Relaxed structures: ScPb

In ScPb, a fraction x of the Sc atoms was replaced by Zr. Every composition used one cell of 16 atoms with 8 of these sites, and the atoms and the lattice relaxed.

Zr3Sc5Pb8 (Cm), relaxed in PBEsol:
{"group": "Cm", "cell": {"a": 11.637, "b": 8.654, "c": 7.701, "beta": 90.36}, "sites": [["Pb", "2a", 0.0376, 0.5, 0.0477], ["Pb", "2a", 0.0394, 0, 0.0456], ["Pb", "2a", 0.4631, 0.5, 0.5465], ["Pb", "2a", 0.4633, 0, 0.5464], ["Pb", "4b", 0.2214, 0.2517, 0.9521], ["Pb", "4b", 0.2768, 0.2502, 0.4531], ["Sc", "2a", 0.198, 0.5, 0.6882], ["Sc", "4b", 0.0458, 0.2495, 0.3099], ["Sc", "4b", 0.4514, 0.2491, 0.8112], ["Zr", "2a", 0.1979, 0, 0.6917], ["Zr", "2a", 0.304, 0, 0.1907], ["Zr", "2a", 0.3061, 0.5, 0.1907]]}

Zr5Sc3Pb8 (Cm), relaxed in PBEsol:
{"group": "Cm", "cell": {"a": 11.585, "b": 8.716, "c": 7.627, "beta": 90.21}, "sites": [["Pb", "2a", 0.0253, 0.5, 0.4508], ["Pb", "2a", 0.0264, 0, 0.4567], ["Pb", "2a", 0.4714, 0.5, 0.9517], ["Pb", "2a", 0.4743, 0, 0.9553], ["Pb", "4b", 0.2136, 0.2515, 0.5437], ["Pb", "4b", 0.2877, 0.2495, 0.0471], ["Sc", "2a", 0.2044, 0.5, 0.8088], ["Sc", "2a", 0.2929, 0, 0.31], ["Sc", "2a", 0.2955, 0.5, 0.3087], ["Zr", "2a", 0.2048, 0, 0.8082], ["Zr", "4b", 0.0526, 0.2475, 0.1914], ["Zr", "4b", 0.4486, 0.2472, 0.6927]]}

Zr7ScPb8 (Cm), relaxed in PBEsol:
{"group": "Cm", "cell": {"a": 11.471, "b": 8.824, "c": 7.562, "beta": 90.19}, "sites": [["Pb", "2a", 0.0275, 0.5, 0.4602], ["Pb", "2a", 0.0298, 0, 0.4543], ["Pb", "2a", 0.4698, 0.5, 0.9614], ["Pb", "2a", 0.4704, 0, 0.9537], ["Pb", "4b", 0.2183, 0.2496, 0.5407], ["Pb", "4b", 0.2829, 0.2478, 0.0441], ["Sc", "2a", 0.2948, 0, 0.3051], ["Zr", "2a", 0.2028, 0, 0.8033], ["Zr", "2a", 0.206, 0.5, 0.8046], ["Zr", "2a", 0.294, 0.5, 0.304], ["Zr", "4b", 0.0478, 0.2535, 0.1952], ["Zr", "4b", 0.4534, 0.2532, 0.6966]]}

ZrPb (Pnma), relaxed in r2SCAN:
{"group": "Pnma", "cell": {"a": 7.632, "b": 4.452, "c": 5.786}, "sites": [["Pb", "4c", 0.0428, 0.25, 0.6901], ["Zr", "4c", 0.1967, 0.25, 0.161]]}

ZrPb (Pnma), relaxed in PBEsol:
{"group": "Pnma", "cell": {"a": 7.5, "b": 4.457, "c": 5.709}, "sites": [["Pb", "4c", 0.0408, 0.25, 0.6889], ["Zr", "4c", 0.1976, 0.25, 0.1605]]}
